Relaxed structures: YPt2GaGe

Films of YPt2GaGe with (100) faces were cut to different thicknesses. Each has the bulk's composition, and bare surfaces. Indices refer to the conventional cell of the ordered crystal (P4/nmm). The in-plane lattice was held at the bulk's, and all atoms relaxed.

YPt2GaGe (P4/nmm), relaxed in PBEsol:
{"group": "P4/nmm", "origin": 2, "cell": {"a": 4.17, "c": 10.369}, "sites": [["Ga", "2b", 0.25, 0.75, 0.5], ["Ge", "2c", 0.25, 0.25, 0.1347], ["Pt", "2a", 0.25, 0.75, 0], ["Pt", "2c", 0.25, 0.25, 0.3644], ["Y", "2c", 0.25, 0.25, 0.7486]]}

The (100) surface of YPt2GaGe (P4/nmm), 4.1 Å film, relaxed in r2SCAN:
10
Lattice="4.2101 0 0 0 10.3455 0 0 0 15.0748" pbc="T T F"
Ge 0 1.147 6.034
Pt 2.105 0.029 6.579
Y 0 8.307 6.581
Ga 2.105 4.745 6.706
Pt 0 3.424 7.111
Pt 2.105 6.921 7.964
Ga 0 5.601 8.369
Y 2.105 2.038 8.494
Pt 0 10.316 8.495
Ge 2.105 9.199 9.041

The (100) surface of YPt2GaGe (P4/nmm), 4.1 Å film, relaxed in PBEsol:
10
Lattice="4.1697 0 0 0 10.3689 0 0 0 15.0748" pbc="T T F"
Ge 0 1.174 6.041
Pt 2.085 0.018 6.59
Y 0 8.34 6.574
Ga 2.085 4.743 6.711
Pt 0 3.419 7.15
Pt 2.085 6.95 7.924
Ga 0 5.626 8.364
Y 2.085 2.029 8.501
Pt 0 10.351 8.485
Ge 2.085 9.195 9.033

The (100) surface of YPt2GaGe (P4/nmm), 6.2 Å film, relaxed in r2SCAN:
15
Lattice="4.2101 0 0 0 10.3455 0 0 0 17.1496" pbc="T T F"
Ge 0 1.176 6.129
Pt 2.105 0.022 6.55
Pt 0 3.625 6.644
Ga 2.105 5.067 6.564
Y 0 8.042 6.698
Pt 0 0.156 8.575
Y 2.105 2.463 8.575
Ga 0 5.225 8.575
Pt 2.105 6.675 8.575
Ge 2.105 9.078 8.575
Pt 0 3.625 10.505
Y 0 8.042 10.451
Pt 2.105 0.022 10.599
Ga 2.105 5.067 10.586
Ge 0 1.176 11.02

The (100) surface of YPt2GaGe (P4/nmm), 6.2 Å film, relaxed in PBEsol:
15
Lattice="4.1697 0 0 0 10.3689 0 0 0 17.1496" pbc="T T F"
Ge 0 1.19 6.111
Pt 2.085 0.033 6.553
Ga 2.085 5.05 6.597
Pt 0 3.607 6.679
Y 0 8.075 6.734
Pt 0 0.167 8.575
Y 2.085 2.442 8.575
Ga 0 5.251 8.575
Pt 2.085 6.713 8.575
Ge 2.085 9.112 8.575
Y 0 8.075 10.416
Pt 0 3.607 10.47
Pt 2.085 0.033 10.597
Ga 2.085 5.05 10.552
Ge 0 1.19 11.039

The (100) surface of YPt2GaGe (P4/nmm), 8.3 Å film, relaxed in r2SCAN:
20
Lattice="4.2101 0 0 0 10.3455 0 0 0 19.2243" pbc="T T F"
Ge 0 1.005 6.144
Ga 2.105 4.923 6.36
Pt 0 3.489 6.54
Pt 2.105 10.262 6.675
Y 0 7.845 6.779
Y 2.105 2.478 8.4
Pt 2.105 6.486 8.366
Ga 0 5.058 8.595
Pt 0 10.285 8.571
Ge 2.105 8.873 8.725
Ge 0 1.473 10.499
Ga 2.105 5.288 10.629
Pt 2.105 0.06 10.653
Y 0 7.868 10.824
Pt 0 3.86 10.858
Y 2.105 2.5 12.445
Pt 0 0.084 12.55
Pt 2.105 6.857 12.685
Ga 0 5.422 12.864
Ge 2.105 9.34 13.08

The (100) surface of YPt2GaGe (P4/nmm), 8.3 Å film, relaxed in PBEsol:
20
Lattice="4.1697 0 0 0 10.3689 0 0 0 19.2243" pbc="T T F"
Ge 0 0.999 6.159
Ga 2.085 4.911 6.373
Pt 0 3.466 6.548
Pt 2.085 10.261 6.704
Y 0 7.872 6.809
Y 2.085 2.462 8.403
Pt 2.085 6.489 8.363
Ga 0 5.043 8.584
Pt 0 10.295 8.587
Ge 2.085 8.868 8.751
Ge 0 1.501 10.473
Pt 2.085 0.074 10.637
Ga 2.085 5.326 10.64
Y 0 7.907 10.821
Pt 0 3.88 10.861
Y 2.085 2.497 12.415
Pt 0 0.108 12.521
Pt 2.085 6.903 12.677
Ga 0 5.458 12.851
Ge 2.085 9.37 13.066
